RuBi2 (C2/m)

This crystal was modelled from IrBi2 (C2/m) by replacing Ir by Ru.

How was it computed?
The geometry is from PBEsol (our DFT code, 420 eV cutoff) under symmetry constraints. Values from the hybrid HSE06 (our DFT code), TM (VASP) and r2SCAN (our DFT code) follow a separate relaxation.

Computing times, on virtual CPUs of a shared AMD EPYC server
Method | k-points | One run
PBEsol (our DFT code) | 9×9×6 | 56 s on 1 CPU
TM (VASP) | 9×9×6 | not given
r2SCAN (our DFT code) | 9×9×6 | 54 s on 1 CPU
HSE06 (our DFT code) | 7×7×5 | 43 s on 6 CPUs
One run is the wall time to compute the 6-atom cell from scratch, at fixed geometry with those k-points, plus any analysis of its bands, orbitals and charges, which differs between methods.

HSE06 tends to make a metal's bands too wide and its moments too large, so a GGA is often nearer to measurement. TM is Tao and Mo's meta-GGA, which comes from an expansion of the density matrix. The density of states is a broadened average over interpolated bands, and can be 20% or more from the value at the Fermi level itself.

What does the calculation predict?
Property | PBEsol | HSE06 | TM | r2SCAN
Formation energy (eV/atom) | 0.117 | 0.066 | 0.075 | 0.128
Volume per atom (Å³) | 24.68 | 25.31 | 24.64 | 26.04
Bulk modulus (GPa) | 53 | n/a | n/a | 40
Density of states at E_F (states/eV per atom) | 0.64 | 0.47 | 0.68 | 0.59
Shear modulus (GPa) | 14 | n/a | n/a | 14
Debye temperature from elasticity (K) | 127 | n/a | n/a | 129
Highest phonon at Γ (cm⁻¹) | 202 | n/a | n/a | 203

It has no band gap in PBEsol, and the states at the Fermi level are mainly Ru d and Bi p. It has none in HSE06 either. The machine-learned potential SevenNet-l3i5 has no result, as it relaxes the crystal to another structure.

What is known of its stability?
At 0 K, PBEsol finds no imaginary vibration at the zone centre. In PBEsol it is unstable against its elements.

Where are the atoms?
The crystal is monoclinic, C2/m (No. 12), with a = 13.182 Å, b = 3.932 Å, c = 5.957 Å, β = 106.4°. Its sites are Ru 4i (0.2349, 0, 0.330); Bi 4i (0.1556, 0, 0.842), 4i (0.5880, 0, 0.296).